Relaxed structures: TaNb2P3

One point defect at a time was put into TaNb2P3: P vacancy (next to 6 Nb); P vacancy (next to 3 Nb and 3 Ta); P-on-Nb antisite. The perfect cell has 24 atoms. Its lattice was held, and the atoms relaxed.

A neutral P vacancy (next to 6 Nb) in TaNb2P3 (P-6m2), 24-atom cell, relaxed in PBE:
{"group": "P-6m2", "cell": {"a": 6.653, "c": 10.019}, "sites": [["Nb", "2g", 0, 0, 0.1668], ["Nb", "6n", 0.0013, 0.5007, 0.1679], ["P", "2i", "2/3", "1/3", 0.3289], ["P", "3j", 0.1666, 0.3332, 0], ["P", "6n", 0.1675, 0.3349, 0.333], ["Ta", "1b", 0, 0, 0.5], ["Ta", "3k", 0.5012, 0.0025, 0.5]]}

A neutral P vacancy (next to 3 Nb and 3 Ta) in TaNb2P3 (P-6m2), 24-atom cell, relaxed in PBE:
{"group": "P3m1", "cell": {"a": 6.653, "c": 10.019}, "sites": [["Nb", "1b", "1/3", "2/3", 0.1668], ["Nb", "1b", "1/3", "2/3", 0.8332], ["Nb", "3d", 0.3309, 0.1655, 0.833], ["Nb", "3d", 0.3349, 0.1675, 0.1659], ["P", "1a", 0, 0, 0.005], ["P", "1a", 0, 0, 0.662], ["P", "3d", 0.0001, 0.5001, 0.3335], ["P", "3d", 0.5009, 0.0017, 0.6661], ["P", "3d", 0.5009, 0.0019, 0.0006], ["Ta", "1b", "1/3", "2/3", 0.5002], ["Ta", "3d", 0.3347, 0.1673, 0.5007]]}

A neutral P-on-Nb antisite in TaNb2P3 (P-6m2), 24-atom cell, relaxed in PBE:
{"group": "P3m1", "cell": {"a": 6.653, "c": 10.019}, "sites": [["Nb", "1a", 0, 0, 0.1669], ["Nb", "3d", 0.0045, 0.5023, 0.8271], ["Nb", "3d", 0.5018, 0.0035, 0.1654], ["P", "1a", 0, 0, 0.8907], ["P", "1c", "2/3", "1/3", 0.3327], ["P", "1c", "2/3", "1/3", 0.6655], ["P", "1c", "2/3", "1/3", 0.991], ["P", "3d", 0.1625, 0.325, 0.6614], ["P", "3d", 0.1678, 0.3355, 0.3307], ["P", "3d", 0.1723, 0.3445, 0.0018], ["Ta", "1a", 0, 0, 0.4969], ["Ta", "3d", 0.0047, 0.5023, 0.499]]}
